Relaxed structures: HfTaNiSi2

Films of HfTaNiSi2 with (010) faces were cut to different thicknesses. Each has the bulk's composition, and bare surfaces. Indices refer to the conventional cell of the ordered crystal (C2/m). The in-plane lattice was held at the bulk's, and all atoms relaxed.

HfTaNiSi2 (C2/m), relaxed in PBEsol:
{"group": "C2/m", "cell": {"a": 9.417, "b": 3.802, "c": 9.193, "beta": 118.12}, "sites": [["Hf", "4i", 0.0078, 0, 0.1796], ["Ni", "4i", 0.2134, 0.5, 0.8441], ["Si", "4i", 0.0264, 0.5, 0.3873], ["Si", "4i", 0.1504, 0.5, 0.066], ["Ta", "4i", 0.189, 0, 0.6]]}

The (010) surface of HfTaNiSi2 (C2/m), 3.8 Å film, relaxed in r2SCAN:
20
Lattice="9.2322 -0.0037 0 -4.4601 8.329 0 0 0 14.901" pbc="T T F"
Si 3.334 0.245 6.197
Si 1.438 8.08 6.197
Si -0.011 1.474 6.335
Si 4.783 6.851 6.335
Ni 6.925 1.871 6.368
Ni -2.153 6.454 6.368
Hf -0.684 4.14 6.787
Hf 5.456 4.186 6.787
Ta 2.214 2.673 7.026
Ta 2.558 5.652 7.026
Ta 4.788 1.488 7.875
Ta -0.016 6.838 7.875
Hf 7.686 0.021 8.114
Hf -2.914 8.304 8.114
Ni 0.077 2.29 8.533
Ni 4.695 6.035 8.533
Si 7.013 2.687 8.566
Si -2.241 5.639 8.566
Si 3.668 3.916 8.704
Si 1.104 4.41 8.704

The (010) surface of HfTaNiSi2 (C2/m), 3.8 Å film, relaxed in PBEsol:
20
Lattice="9.1932 0.0001 0 -4.4378 8.3057 0 0 0 14.901" pbc="T T F"
Si 3.28 0.26 6.2
Si 1.475 8.046 6.2
Si -0.006 1.437 6.361
Ni 6.899 1.87 6.361
Ni -2.144 6.436 6.361
Si 4.762 6.869 6.361
Hf -0.671 4.131 6.737
Hf 5.427 4.175 6.737
Ta 2.201 2.669 7.054
Ta 2.555 5.637 7.054
Ta 4.774 1.484 7.847
Ta -0.018 6.822 7.847
Hf 7.646 0.022 8.164
Hf -2.89 8.284 8.164
Ni 0.075 2.283 8.54
Si 6.98 2.716 8.54
Si -2.225 5.59 8.54
Ni 4.68 6.023 8.54
Si 3.694 3.893 8.701
Si 1.061 4.413 8.701

The (010) surface of HfTaNiSi2 (C2/m), 5.7 Å film, relaxed in r2SCAN:
30
Lattice="9.2322 -0.0037 0 -4.4601 8.329 0 0 0 16.802" pbc="T T F"
Si 0.006 1.274 6.253
Si 4.766 7.051 6.253
Si 3.428 0.151 6.442
Si 1.344 8.174 6.442
Ni 6.974 1.872 6.529
Hf -0.607 4.092 6.483
Hf 5.379 4.233 6.483
Ni -2.202 6.453 6.529
Ta 2.281 2.581 6.81
Ta 2.491 5.744 6.81
Hf 1.608 0.009 8.401
Ta 4.636 1.563 8.401
Ni -0.005 2.28 8.401
Si 6.943 2.942 8.401
Si 3.609 4.02 8.401
Si 1.163 4.306 8.401
Si -2.171 5.384 8.401
Ni 4.777 6.045 8.401
Ta 0.136 6.763 8.401
Hf 3.164 8.316 8.401
Ta 2.281 2.581 9.992
Ta 2.491 5.744 9.992
Ni 6.974 1.872 10.273
Hf -0.607 4.092 10.319
Hf 5.379 4.233 10.319
Ni -2.202 6.453 10.273
Si 3.428 0.151 10.36
Si 1.344 8.174 10.36
Si 0.006 1.274 10.549
Si 4.766 7.051 10.549

The (010) surface of HfTaNiSi2 (C2/m), 5.7 Å film, relaxed in PBEsol:
30
Lattice="9.1932 0.0001 0 -4.4378 8.3057 0 0 0 16.802" pbc="T T F"
Si 0.007 1.275 6.264
Si 4.749 7.031 6.264
Si 3.406 0.163 6.443
Si 1.349 8.142 6.443
Ni 6.936 1.868 6.523
Hf -0.607 4.097 6.487
Hf 5.363 4.209 6.487
Ni -2.181 6.438 6.523
Ta 2.275 2.572 6.824
Ta 2.48 5.734 6.824
Hf 1.602 0.007 8.401
Ta 4.619 1.556 8.401
Ni 0.006 2.274 8.401
Si 6.922 2.935 8.401
Si 3.608 4.007 8.401
Si 1.148 4.298 8.401
Si -2.166 5.37 8.401
Ni 4.75 6.032 8.401
Ta 0.136 6.75 8.401
Hf 3.153 8.299 8.401
Ta 2.275 2.572 9.978
Ta 2.48 5.734 9.978
Ni 6.936 1.868 10.279
Hf -0.607 4.097 10.315
Hf 5.363 4.209 10.315
Ni -2.181 6.438 10.279
Si 3.406 0.163 10.359
Si 1.349 8.142 10.359
Si 0.007 1.275 10.538
Si 4.749 7.031 10.538

The (010) surface of HfTaNiSi2 (C2/m), 7.6 Å film, relaxed in r2SCAN:
40
Lattice="9.2322 -0.0037 0 -4.4601 8.329 0 0 0 18.703" pbc="T T F"
Si -0.026 1.396 6.301
Si 4.798 6.93 6.301
Si 3.446 0.209 6.404
Si 1.326 8.116 6.404
Ni 6.925 1.858 6.464
Hf -0.567 4.164 6.549
Hf 5.34 4.161 6.549
Ni -2.153 6.467 6.464
Ta 2.264 2.629 6.891
Ta 2.508 5.696 6.891
Hf 1.575 0.022 8.256
Hf 3.197 8.303 8.256
Ta 4.686 1.591 8.369
Si 7 2.955 8.358
Si -2.228 5.37 8.358
Ta 0.086 6.735 8.369
Ni 0.05 2.343 8.459
Ni 4.722 5.982 8.459
Si 3.583 4.004 8.562
Si 1.189 4.321 8.562
Si 3.419 0.157 10.141
Si 1.353 8.169 10.141
Ni 6.952 1.818 10.244
Ni -2.18 6.508 10.244
Si 0.002 1.205 10.345
Ta 2.316 2.57 10.334
Ta 2.456 5.755 10.334
Si 4.77 7.12 10.345
Hf 5.427 4.138 10.447
Hf -0.655 4.187 10.447
Ta 4.738 1.532 11.812
Ta 0.034 6.793 11.812
Hf 1.663 -0.001 12.154
Hf 7.57 -0.003 12.154
Ni 0.077 2.303 12.239
Ni 4.695 6.022 12.239
Si 3.556 3.951 12.299
Si 1.216 4.374 12.299
Si 7.028 2.765 12.402
Si -2.256 5.56 12.402

The (010) surface of HfTaNiSi2 (C2/m), 7.6 Å film, relaxed in PBEsol:
40
Lattice="9.1932 0.0001 0 -4.4378 8.3057 0 0 0 18.703" pbc="T T F"
Si -0.029 1.393 6.312
Si 4.785 6.913 6.312
Si 3.424 0.223 6.409
Si 1.331 8.083 6.409
Ni 6.883 1.847 6.462
Ni -2.128 6.459 6.462
Hf 5.312 4.137 6.559
Hf -0.556 4.169 6.559
Ta 2.253 2.624 6.913
Ta 2.503 5.681 6.913
Hf 1.564 0.025 8.259
Hf 3.191 8.281 8.259
Ta 4.676 1.588 8.365
Si 6.977 2.949 8.355
Si -2.222 5.357 8.355
Ta 0.079 6.718 8.365
Ni 0.053 2.337 8.463
Ni 4.702 5.969 8.463
Si 3.577 3.988 8.575
Si 1.179 4.318 8.575
Si 3.397 0.165 10.128
Si 1.358 8.14 10.128
Ni 6.921 1.816 10.24
Ni -2.165 6.49 10.24
Si -0.003 1.204 10.348
Ta 2.298 2.565 10.338
Ta 2.457 5.741 10.338
Si 4.758 7.102 10.348
Hf 5.41 4.128 10.444
Hf -0.655 4.178 10.444
Ta 4.721 1.529 11.79
Ta 0.034 6.777 11.79
Hf 1.663 0.016 12.144
Hf 3.093 8.29 12.144
Ni 0.091 2.306 12.241
Ni 4.664 5.999 12.241
Si 3.55 3.93 12.294
Si 1.205 4.376 12.294
Si 7.003 2.76 12.391
Si -2.248 5.545 12.391
